Monoclinic Sc6As2SeS3 from first principles

Sc6As2SeS3 was derived from Sc3AsSe2 (Immm) by replacing 75% of the Se by S in an ordered pattern.

We optimised the atoms and lattice with plane-wave r2SCAN in our DFT code, keeping the symmetry. For comparison we relaxed it with the hybrid HSE03 (our DFT code), PBEsol (our DFT code) and the machine-learned potential PET-OMAD-S.

Computing times, on virtual CPUs of a shared AMD EPYC server
Method | k-points | One run
r2SCAN (our DFT code) | 5×5×5 | 1.9 min on 1 CPU
PBEsol (our DFT code) | 5×5×5 | 59 s on 1 CPU
r2SCAN+rVV10 (VASP) | 5×5×5 | not given
HSE03 (our DFT code) | 5×5×5 | 2.8 min on 6 CPUs
PET-OMAD-S | n/a | under 1 s on 1 CPU
One run is the wall time to compute the 12-atom cell from scratch, at fixed geometry with those k-points, plus any analysis of its bands, orbitals and charges, which differs between methods.

The formation energy's elemental references include the S8 molecule. HSE03 tends to make a metal's bands too wide and its moments too large, so a GGA is often nearer to measurement. HSE03 is the screened hybrid HSE with about the range that was first printed for it, which is shorter than HSE06's. The density of states is a broadened average over interpolated bands, and can be 20% or more from the value at the Fermi level itself.

Monoclinic, C2 (No. 5), with a = 6.548 Å, b = 11.324 Å, c = 6.553 Å, β = 109.4°
Sc 4c (0.242, 0.2557, 0.243), 4c (0.239, 0.0811, 0.757), 4c (0.242, 0.9136, 0.245)
As 2a (0, 0.7466, 0), 2b (0, 0.2503, 1/2)
S 2a (0, 0.4191, 0), 2b (0, 0.9161, 1/2), 2a (0, 0.0835, 0)
Se 2b (0, 0.5838, 1/2)

At 0 K, PBEsol finds no imaginary vibration at the zone centre.

Property | r2SCAN | HSE03 | PBEsol | PET-OMAD-S
Formation energy (eV/atom) | −1.940 | n/a | −1.783 | −1.799
Volume per atom (Å³) | 19.09 | 18.93 | 18.41 | 18.42
Bulk modulus (GPa) | 96 | n/a | 99 | 96
Density of states within 0.4 eV of E_F (states/eV per atom) | 0.44 | 0.38 | 0.43 | n/a
Shear modulus (GPa) | 60 | n/a | 59 | 54
Debye temperature from elasticity (K) | 461 | n/a | 455 | 435

It has no band gap in r2SCAN, and the states at the Fermi level are mainly Sc d. It has none in HSE03 either.